Relaxed structures: Pb4SnS5

Films of Pb4SnS5 with (11-20) faces were cut to different thicknesses. Each has the bulk's composition, and bare surfaces. Indices refer to the conventional cell of the ordered crystal (R-3m). On the cubic axes of the simpler crystal in which Sn and Pb aren't told apart, (11-20) is of the type {110}. The in-plane lattice was held at the bulk's, and all atoms relaxed.

Pb4SnS5 (R-3m), relaxed in PBE (VASP):
{"group": "R-3m", "cell": {"a": 4.226, "c": 51.753}, "sites": [["Pb", "6c", 0, 0, 0.2003], ["Pb", "6c", 0, 0, 0.399], ["S", "3b", 0, 0, 0.5], ["S", "6c", 0, 0, 0.0993], ["S", "6c", 0, 0, 0.3016], ["Sn", "3a", 0, 0, 0]]}

The (11-20) surface of Pb4SnS5 (R-3m), 4.2 Å film, relaxed in PBE (VASP):
20
Lattice="17.4272 0.0001 0 -1.0247 7.2471 0 0 0 15.0975" pbc="T T F"
Pb 13.876 0.747 6.528
Pb 6.627 2.112 6.518
Pb -0.44 3.691 6.518
Pb 9.738 5.056 6.528
Sn 2.581 6.525 6.553
S 1.643 1.51 6.858
S 11.807 2.901 6.864
S 4.544 4.293 6.858
S 14.927 5.837 6.871
S 7.662 7.213 6.871
S 5.056 0.67 8.24
S 15.439 2.213 8.226
S 8.175 3.59 8.226
S 1.13 5.133 8.24
S 11.295 6.525 8.234
Sn 3.093 2.901 8.544
Pb 0.072 0.067 8.58
Pb 10.25 1.433 8.569
Pb 13.364 4.37 8.569
Pb 6.114 5.736 8.58

The (11-20) surface of Pb4SnS5 (R-3m), 6.3 Å film, relaxed in PBE (VASP):
30
Lattice="17.4272 0.0001 0 -1.0247 7.2471 0 0 0 17.195" pbc="T T F"
Pb 6.841 1.769 6.468
Pb 16.773 4.034 6.468
S 11.807 2.901 6.637
S 15.032 5.923 6.553
S 7.558 7.127 6.553
Sn 2.581 6.525 6.673
Pb 13.825 1.105 6.802
S 1.955 1.551 6.784
S 4.231 4.251 6.784
Pb 9.789 4.698 6.802
Pb 0.16 0.261 8.598
S 5.041 0.657 8.598
Pb 10.179 1.195 8.598
S 15.633 2.517 8.598
Sn 3.093 2.901 8.598
S 7.981 3.286 8.598
Pb 13.435 4.608 8.598
S 1.146 5.146 8.598
Pb 6.027 5.542 8.598
S 11.295 6.525 8.598
Pb 13.825 1.105 10.393
S 1.955 1.551 10.411
S 4.231 4.251 10.411
Pb 9.789 4.698 10.393
Sn 2.581 6.525 10.522
S 11.807 2.901 10.559
S 15.032 5.923 10.642
S 7.558 7.127 10.642
Pb 6.841 1.769 10.727
Pb 16.773 4.034 10.727

The (11-20) surface of Pb4SnS5 (R-3m), 8.4 Å film, relaxed in PBE (VASP):
40
Lattice="17.4272 0.0001 0 -1.0247 7.2471 0 0 0 19.2926" pbc="T T F"
Pb 13.867 0.742 6.422
Pb 6.668 2.141 6.357
Pb -0.482 3.661 6.357
Pb 9.747 5.061 6.422
Sn 2.581 6.525 6.408
S 1.647 1.486 6.624
S 11.807 2.901 6.633
S 4.54 4.317 6.624
S 14.925 5.821 6.634
S 7.664 7.229 6.634
S 5.087 0.714 8.084
S 1.1 5.089 8.084
S 15.438 2.192 8.155
S 8.176 3.611 8.155
S 11.295 6.525 8.173
Sn 3.093 2.901 8.311
Pb 0.09 0.02 8.393
Pb 10.244 1.446 8.394
Pb 13.37 4.357 8.394
Pb 6.097 5.783 8.393
Pb 13.882 0.734 10.899
Pb 6.609 2.159 10.9
Pb -0.422 3.643 10.9
Pb 9.732 5.069 10.899
Sn 2.581 6.525 10.982
S 11.807 2.901 11.12
S 14.926 5.815 11.138
S 7.664 7.235 11.138
S 1.612 1.465 11.209
S 4.574 4.337 11.209
S 5.053 0.694 12.669
S 15.438 2.198 12.659
S 8.176 3.605 12.659
S 1.134 5.109 12.669
S 11.295 6.525 12.659
Pb 0.031 0.038 12.936
Pb 10.259 1.437 12.871
Sn 3.093 2.901 12.885
Pb 13.355 4.366 12.871
Pb 6.156 5.765 12.936
